Relaxed structures: ZrWN

In ZrWN, every Zr atom was replaced by Ti, V or Ru. Each began in the structure of ZrWN, and the atoms and the lattice relaxed within its symmetry.

ZrWN (P4/nmm), relaxed in PBE (VASP):
{"group": "P4/nmm", "origin": 2, "cell": {"a": 3.022, "c": 9.577}, "sites": [["N", "2c", 0.25, 0.25, 0.1041], ["W", "2c", 0.25, 0.25, 0.8658], ["Zr", "2c", 0.25, 0.25, 0.3471]]}

TiWN (P4/nmm), relaxed in PBE (VASP):
{"group": "P4/nmm", "origin": 2, "cell": {"a": 3.041, "c": 7.819}, "sites": [["N", "2c", 0.25, 0.25, 0.1213], ["Ti", "2c", 0.25, 0.25, 0.3959], ["W", "2c", 0.25, 0.25, 0.8333]]}

VWN (P4/nmm), relaxed in PBE (VASP):
{"group": "P4/nmm", "origin": 2, "cell": {"a": 2.994, "c": 7.493}, "sites": [["N", "2c", 0.25, 0.25, 0.1265], ["V", "2c", 0.25, 0.25, 0.406], ["W", "2c", 0.25, 0.25, 0.82]]}

RuWN (P4/nmm), relaxed in PBE (VASP):
{"group": "P4/nmm", "origin": 2, "cell": {"a": 2.825, "c": 8.743}, "sites": [["N", "2c", 0.25, 0.25, 0.0861], ["Ru", "2c", 0.25, 0.25, 0.3975], ["W", "2c", 0.25, 0.25, 0.8304]]}

RuWN (P4/nmm), held on the lattice of ZrWN, relaxed in PBEsol (our DFT code):
{"group": "P4/nmm", "origin": 2, "cell": {"a": 2.997, "c": 9.465}, "sites": [["N", "2c", 0.25, 0.25, 0.1885], ["Ru", "2c", 0.25, 0.25, 0.404], ["W", "2c", 0.25, 0.25, 0.7869]]}

RuWN (P4/nmm), held on the lattice of ZrWN, relaxed in PBE (VASP):
{"group": "P4/nmm", "origin": 2, "cell": {"a": 3.022, "c": 9.577}, "sites": [["N", "2c", 0.25, 0.25, 0.1887], ["Ru", "2c", 0.25, 0.25, 0.4041], ["W", "2c", 0.25, 0.25, 0.7847]]}
